Tetragonal Mo2IrRh from first principles

This crystal was modelled from Ru2IrRh (I-4m2; itself made from Ir by substitution) by replacing Ru by Mo.

How was it computed?
Structure relaxed by PBEsol in the program VASP. Relaxed separately: the machine-learned potential MACE-MPA-0.

Computing times, on virtual CPUs of a shared server
Method | k-points | One run
PBEsol (VASP) | 14×14×14 | 2.8 min on 1 CPU
SCAN (VASP) | 14×14×14 | 5.4 min on 2 CPUs
MACE-MPA-0 | n/a | under 1 s on 1 CPU
One run is the wall time to compute the 4-atom cell from scratch, at fixed geometry with those k-points, plus any analysis of its bands, orbitals and charges, which differs between methods.

The plasma energy is the unscreened one, from the bands' slopes on the Fermi surface, which was sampled on a fine grid of its own, and not on the k-mesh. It is not the plasmon's energy, which is shifted by transitions between bands. Among metals that have been measured, Drude fits to optical data mostly come within 10% of such values for simple and noble metals. They are up to about 40% lower for transition metals and their compounds, and lower still for strongly correlated ones. The mean over directions is a root mean square. Spin-orbit coupling can matter with Ir: in tests on metals with 5d elements, it lowered the plasma energy by 5% typically and 17% at most. The product ρλ of resistivity and mean free path follows from the Fermi surface alone, which was sampled on a fine grid of its own, and not on the k-mesh. It assumes one mean free path λ for all electrons, and gives neither ρ nor λ by itself. The smaller it is, the less resistivity a thin film's or wire's surfaces add. As a guide to real films it is rough: among metals that have been measured, fits to resistivity against thickness match it for some, and are larger for most, at times tenfold. The mean over directions is a harmonic one. Spin-orbit coupling can matter with Ir: in tests on W and Pt, it raised ρλ by 10 to 25%.

Where are the atoms?
data_Mo2IrRh
_symmetry_space_group_name_H-M 'I-4m2'
_symmetry_Int_Tables_number 119
_cell_length_a 3.875
_cell_length_b 3.875
_cell_length_c 7.723
_cell_angle_alpha 90
_cell_angle_beta 90
_cell_angle_gamma 90
loop_
_atom_site_label
_atom_site_fract_x
_atom_site_fract_y
_atom_site_fract_z
Mo1 0 0 0
Mo2 0.5 0 0.25
Rh1 0 0 0.5
Ir1 0 0.5 0.25

What does the calculation predict?
Property | PBEsol | MACE-MPA-0
Formation energy (eV/atom) | −0.142 | −0.128
Volume per atom (Å³) | 14.49 | 15.05
Drude plasma energy (mean over directions), in eV | 6.51 | n/a
Resistivity times mean free path, ρλ (mean over directions), in 10⁻¹⁶ Ω m² | 6.11 | n/a

It has no band gap in PBEsol.

What is known of its stability?
At 0 K, MACE-MPA-0 finds no imaginary vibration in a supercell of 32 atoms.